Relaxed structures: Ba2TiSnO6

Biaxial strain was applied to Ba2TiSnO6 in the (001) plane. Positive strain is tensile. The atoms and the rest of the lattice relaxed, so that the only stress is the imposed one.

Ba2TiSnO6 (P4/mmm), -1% biaxial strain in the (001) plane, relaxed in PBE (Quantum ESPRESSO):
{"group": "P4/mmm", "cell": {"a": 5.736, "c": 4.15}, "sites": [["Ba", "2e", 0, 0.5, 0.5], ["O", "1b", 0, 0, 0.5], ["O", "1d", 0.5, 0.5, 0.5], ["O", "4j", 0.2569, 0.2569, 0], ["Sn", "1a", 0, 0, 0], ["Ti", "1c", 0.5, 0.5, 0]]}

Ba2TiSnO6 (P4/mmm), -2% biaxial strain in the (001) plane, relaxed in PBE (Quantum ESPRESSO):
{"group": "P4/mmm", "cell": {"a": 5.678, "c": 4.182}, "sites": [["Ba", "2e", 0, 0.5, 0.5], ["O", "1b", 0, 0, 0.5], ["O", "1d", 0.5, 0.5, 0.5], ["O", "4j", 0.2569, 0.2569, 0], ["Sn", "1a", 0, 0, 0], ["Ti", "1c", 0.5, 0.5, 0]]}

Ba2TiSnO6 (P4/mmm), -3% biaxial strain in the (001) plane, relaxed in PBE (Quantum ESPRESSO):
{"group": "P4/mmm", "cell": {"a": 5.62, "c": 4.217}, "sites": [["Ba", "2e", 0, 0.5, 0.5], ["O", "1b", 0, 0, 0.5], ["O", "1d", 0.5, 0.5, 0.5], ["O", "4j", 0.2569, 0.2569, 0], ["Sn", "1a", 0, 0, 0], ["Ti", "1c", 0.5, 0.5, 0]]}

Ba2TiSnO6 (P4/mmm), -3% biaxial strain in the (001) plane, other dimensions held, relaxed in PBE (Quantum ESPRESSO):
{"group": "P4/mmm", "cell": {"a": 5.62, "c": 4.12}, "sites": [["Ba", "2e", 0, 0.5, 0.5], ["O", "1b", 0, 0, 0.5], ["O", "1d", 0.5, 0.5, 0.5], ["O", "4j", 0.2568, 0.2568, 0], ["Sn", "1a", 0, 0, 0], ["Ti", "1c", 0.5, 0.5, 0]]}
